RhCu5 (Cmmm)

This crystal was derived from RhNi5 (Cmmm) by replacing Ni by Ru, then replacing Ru by Cu.

Method
We optimised the atoms and lattice with plane-wave r2SCAN, keeping the symmetry. For comparison we relaxed it with PBEsol and the machine-learned potential PET-OMat-S.

Computing times, on virtual CPUs of a shared AMD EPYC server
Method | k-points | One run
r2SCAN | 10×10×10 | 78 s on 1 CPU
PBEsol | 10×10×10 | 48 s on 1 CPU
r2SCAN+SOC | 10×10×10 | 1.9 min on 6 CPUs
PET-OMat-S | n/a | under 1 s on 1 CPU
One run is the wall time to compute the 6-atom cell from scratch, at fixed geometry with those k-points, plus any analysis of its bands, orbitals and charges, which differs between methods.

The density of states is a broadened average over interpolated bands, and can be 20% or more from the value at the Fermi level itself.

Structure
The crystal is orthorhombic (Cmmm). Its primitive cell in extended XYZ format, in Å:
6
Lattice="1.8467 -5.3384 0 1.8467 5.3384 0 0 0 3.6225" pbc="T T T"
Cu 0 0 0
Cu 1.847 -1.809 0
Cu 1.847 1.809 0
Cu 1.847 -3.529 1.811
Cu 1.847 3.529 1.811
Rh 1.847 0 1.811

Properties
Property | r2SCAN | PBEsol | PET-OMat-S
Formation energy (eV/atom) | 0.014 | 0.027 | 0.016
Volume per atom (Å³) | 11.90 | 11.76 | 12.28
Bulk modulus (GPa) | 179 | 185 | 158
Density of states at E_F (states/eV per atom) | 0.46 | 0.51 | n/a
Shear modulus (GPa) | 53 | 57 | 49
Debye temperature from elasticity (K) | 342 | 353 | 331
Highest phonon at Γ (cm⁻¹) | n/a | 262 | 245

It has no band gap in r2SCAN, and the states at the Fermi level are mainly Rh d and Cu d.

Stability
At 0 K, PBEsol finds no imaginary vibration at the zone centre.